Relaxed structures: Ga2Al2As3Sb

One point defect at a time was put into Ga2Al2As3Sb: As-on-Al antisite (site 1 of 2); As vacancy (next to 1 Al and 3 Ga); Sb-on-As antisite (next to 1 Al and 3 Ga). The perfect cell has 32 atoms. Its lattice was held, and the atoms relaxed.

A neutral As-on-Al antisite (site 1 of 2) in Ga2Al2As3Sb (P3m1), 32-atom cell, relaxed in r2SCAN:
{"group": "P3m1", "cell": {"a": 8.171, "c": 13.457}, "sites": [["Al", "1c", "2/3", "1/3", 0.2526], ["Al", "3d", 0.1676, 0.3353, 0.2529], ["Al", "3d", 0.5009, 0.0019, 0.495], ["As", "1a", 0, 0, 0.3074], ["As", "1a", 0, 0, 0.4991], ["As", "1c", "2/3", "1/3", 0.0696], ["As", "1c", "2/3", "1/3", 0.555], ["As", "3d", 0.1664, 0.3329, 0.0692], ["As", "3d", 0.1759, 0.3518, 0.5573], ["As", "3d", 0.5002, 0.0005, 0.312], ["Ga", "1a", 0, 0, 0.0089], ["Ga", "1c", "2/3", "1/3", 0.7378], ["Ga", "3d", 0.1682, 0.3363, 0.7389], ["Ga", "3d", 0.5002, 0.0004, 0.0108], ["Sb", "1a", 0, 0, 0.8107], ["Sb", "3d", 0.5006, 0.0012, 0.8141]]}

A neutral As-on-Al antisite (site 1 of 2) in Ga2Al2As3Sb (P3m1), 32-atom cell, relaxed in PBEsol:
{"group": "P3m1", "cell": {"a": 8.158, "c": 13.427}, "sites": [["Al", "1c", "2/3", "1/3", 0.2521], ["Al", "3d", 0.1675, 0.335, 0.2532], ["Al", "3d", 0.5012, 0.0024, 0.4948], ["As", "1a", 0, 0, 0.3088], ["As", "1a", 0, 0, 0.4999], ["As", "1c", "2/3", "1/3", 0.0689], ["As", "1c", "2/3", "1/3", 0.5552], ["As", "3d", 0.1663, 0.3326, 0.0689], ["As", "3d", 0.1754, 0.3508, 0.557], ["As", "3d", 0.5003, 0.0007, 0.3117], ["Ga", "1a", 0, 0, 0.009], ["Ga", "1c", "2/3", "1/3", 0.7381], ["Ga", "3d", 0.1681, 0.3363, 0.7388], ["Ga", "3d", 0.5001, 0.0002, 0.0111], ["Sb", "1a", 0, 0, 0.8109], ["Sb", "3d", 0.5005, 0.001, 0.8143]]}

A neutral As vacancy (next to 1 Al and 3 Ga) in Ga2Al2As3Sb (P3m1), 32-atom cell, relaxed in r2SCAN:
31
Lattice="4.0853 -7.0759 0 -8.1706 0 0 0 0 -13.4572" pbc="T T T"
Ga -2.523 -0.903 -13.44
Sb -0.034 -4.669 -11.108
Sb -6.189 -1.172 -11.106
Sb -4.093 -4.716 -10.9
Sb -2.078 -1.164 -10.875
Ga -2.003 -5.918 -9.943
Ga 1.971 -5.841 -9.907
Ga 0.039 -2.383 -9.909
Ga -4.174 -2.33 -9.908
As -2.017 -5.913 -7.454
As 0.017 -2.371 -7.45
As 2.041 -5.914 -7.427
As -4.073 -2.352 -7.427
Al -4.072 -4.727 -6.677
Al 0.014 -4.716 -6.622
Al -6.125 -1.195 -6.622
Al -1.999 -1.207 -6.597
As -4.056 -4.736 -4.208
As 0.048 -4.736 -4.133
As -1.891 -1.27 -4.074
As -6.09 -1.215 -4.133
Al 2.094 -5.956 -3.406
Al -2.029 -5.907 -3.372
Al -4.011 -2.377 -3.406
Al 0.157 -2.452 -3.051
As -2.019 -5.912 -0.917
As 2.034 -5.811 -0.943
As -4.165 -2.396 -0.943
Ga -0.047 -4.362 -0.474
Ga -6.46 -1.317 -0.471
Ga -4.035 -4.748 -0.109

A neutral As vacancy (next to 1 Al and 3 Ga) in Ga2Al2As3Sb (P3m1), 32-atom cell, relaxed in PBEsol:
31
Lattice="4.0791 -7.0651 0 -8.1581 0 0 0 0 -13.4271" pbc="T T T"
Ga -2.555 -0.881 -13.402
Sb -0.034 -4.666 -11.12
Sb -6.171 -1.172 -11.116
Sb -4.082 -4.71 -10.871
Sb -2.058 -1.167 -10.851
Ga -1.994 -5.914 -9.918
Ga 1.955 -5.826 -9.886
Ga 0.056 -2.388 -9.888
Ga -4.173 -2.315 -9.884
As -2.011 -5.907 -7.436
As 2.033 -5.906 -7.409
As 0.018 -2.368 -7.435
As -4.068 -2.344 -7.408
Al -4.066 -4.72 -6.668
Al 0.012 -4.708 -6.596
Al -6.117 -1.194 -6.595
Al -1.996 -1.205 -6.573
As -4.051 -4.73 -4.199
As 0.045 -4.727 -4.111
As -1.869 -1.28 -4.055
As -6.088 -1.216 -4.109
Al 2.088 -5.954 -3.407
Al -2.027 -5.9 -3.357
Al -4.001 -2.37 -3.407
Al 0.163 -2.456 -2.989
As -1.997 -5.913 -0.896
As 2.03 -5.783 -0.942
As -4.173 -2.401 -0.942
Ga -0.041 -4.315 -0.512
Ga -6.478 -1.34 -0.505
Ga -4.018 -4.747 -0.107

A neutral Sb-on-As antisite (next to 1 Al and 3 Ga) in Ga2Al2As3Sb (P3m1), 32-atom cell, relaxed in r2SCAN:
{"group": "P3m1", "cell": {"a": 8.171, "c": 13.457}, "sites": [["Al", "1a", 0, 0, 0.2645], ["Al", "1b", "1/3", "2/3", 0.4948], ["Al", "3d", 0.3342, 0.1671, 0.4982], ["Al", "3d", 0.5004, 0.0008, 0.2537], ["As", "1a", 0, 0, 0.5562], ["As", "1b", "1/3", "2/3", 0.311], ["As", "3d", 0.0015, 0.5008, 0.5544], ["As", "3d", 0.3361, 0.1681, 0.3153], ["As", "3d", 0.5004, 0.0007, 0.0696], ["Ga", "1a", 0, 0, 0.7396], ["Ga", "1b", "1/3", "2/3", 0.0097], ["Ga", "3d", 0.0017, 0.5008, 0.7361], ["Ga", "3d", 0.3466, 0.1733, 0.0064], ["Sb", "1a", 0, 0, 0.0698], ["Sb", "1b", "1/3", "2/3", 0.8131], ["Sb", "3d", 0.3364, 0.1682, 0.8108]]}

A neutral Sb-on-As antisite (next to 1 Al and 3 Ga) in Ga2Al2As3Sb (P3m1), 32-atom cell, relaxed in PBEsol:
{"group": "P3m1", "cell": {"a": 8.158, "c": 13.427}, "sites": [["Al", "1a", 0, 0, 0.2648], ["Al", "1b", "1/3", "2/3", 0.4946], ["Al", "3d", 0.3341, 0.1671, 0.4984], ["Al", "3d", 0.5004, 0.0008, 0.2536], ["As", "1a", 0, 0, 0.5564], ["As", "1b", "1/3", "2/3", 0.3107], ["As", "3d", 0.0017, 0.5009, 0.5544], ["As", "3d", 0.3364, 0.1682, 0.3152], ["As", "3d", 0.5003, 0.0006, 0.0693], ["Ga", "1a", 0, 0, 0.7399], ["Ga", "1b", "1/3", "2/3", 0.0098], ["Ga", "3d", 0.0019, 0.501, 0.7361], ["Ga", "3d", 0.3466, 0.1733, 0.0064], ["Sb", "1a", 0, 0, 0.0697], ["Sb", "1b", "1/3", "2/3", 0.8134], ["Sb", "3d", 0.3365, 0.1683, 0.8109]]}
